Crystal record: Na2Ba3Sr3 (R3m)

This crystal was modelled from Cs2Ba3Sr3 (R3m; itself made from RbSr3 by substitution) by replacing Cs by Na.

The geometry is from PBE (VASP, 450 eV cutoff) under symmetry constraints. Values from the machine-learned potential SevenNet-0 follow a separate relaxation.

Computing times, on virtual CPUs of a shared server
Method | k-points | One run
PBE (VASP) | 6×6×6 | 2.2 min on 4 CPUs
SevenNet-0 | n/a | under 1 s on 1 CPU
One run is the wall time to compute the 8-atom cell from scratch, at fixed geometry with those k-points, plus any analysis of its bands, orbitals and charges, which differs between methods.

The density of states is a broadened average over interpolated bands, and can be 20% or more from the value at the Fermi level itself.

Property | Method and value
Formation energy (eV/atom) | PBE gives 0.060, SevenNet-0 gives 0.012
Volume per atom (Å³) | PBE gives 55.60, SevenNet-0 gives 53.62
Bulk modulus (GPa) | SevenNet-0 gives 19
Density of states at E_F (states/eV per atom) | PBE gives 1.40

It has no band gap in PBE, and the states at the Fermi level are mainly Ba d and Sr d.

At 0 K, SevenNet-0 finds no imaginary vibration in a supercell of 32 atoms. In PBE it is unstable against its elements.

The crystal is trigonal (R3m). Its primitive cell in extended XYZ format, in Å:
8
Lattice="0 -3.3993 5.8877 0 -3.3993 -5.8877 11.1114 3.3993 -1.9626" pbc="T T T"
Sr 6.956 -3.399 -1.963
Sr 8.296 0 0
Sr 2.816 -3.399 -1.963
Na 11.094 -3.399 -1.963
Na 5.571 0 -3.925
Ba 9.7 0 -3.925
Ba 4.187 0 0
Ba 1.38 -3.399 1.963